Crystal record: SnWSe5 (I4mm)

This crystal was built from HfWO5 (I4mm; itself made from Ta2O5 by substitution) by replacing O by Se, then replacing Hf by Sn.

Structure relaxed by PBE in the program GPAW. Relaxed separately: the machine-learned potential PET-OMat-S and PBEsol (VASP).

Computing times, on virtual CPUs of a shared server
Method | k-points | One run
PBE (GPAW) | 7×7×7 | 3.7 min on 4 CPUs
PBEsol (VASP) | 7×7×7 | not given
LAK (VASP) | 7×7×7 | not given
PET-OMat-S | n/a | under 1 s on 1 CPU
One run is the wall time to compute the 7-atom cell from scratch, at fixed geometry with those k-points, plus any analysis of its bands, orbitals and charges, which differs between methods.

The cell's proportions changed by 43% as it relaxed. A machine-learned potential finds that this structure, once disturbed, distorts and gains at least 260 meV per atom. The density of states is a broadened average over interpolated bands, and can be 20% or more from the value at the Fermi level itself.

Formation energy (eV/atom): PBE gives 0.082, PET-OMat-S gives 0.083, PBEsol gives 0.164
Volume per atom (Å³): PBE gives 47.50, PET-OMat-S gives 48.13, PBEsol gives 44.83
Density of states at E_F (states/eV per atom): PBE gives 0.43, PBEsol gives 0.41

It has no band gap in PBE, and the states at the Fermi level are mainly Se p.

At 0 K, PET-OMat-S finds a vibration that is very soft or unstable. In PBE it is unstable against its elements.

The crystal is tetragonal (I4mm). Its primitive cell in POSCAR format:
SnWSe5
1.0
-3.196 3.196 8.1385
3.196 -3.196 8.1385
3.196 3.196 -8.1385
Se Sn W
5 1 1
Direct
0.0527 0.0527 0
0.4923 0.9615 0
0.9615 0.4923 0
0.9615 0.9615 0.4692
0.4923 0.4923 0.5308
0.8464 0.8464 0
0.1933 0.1933 0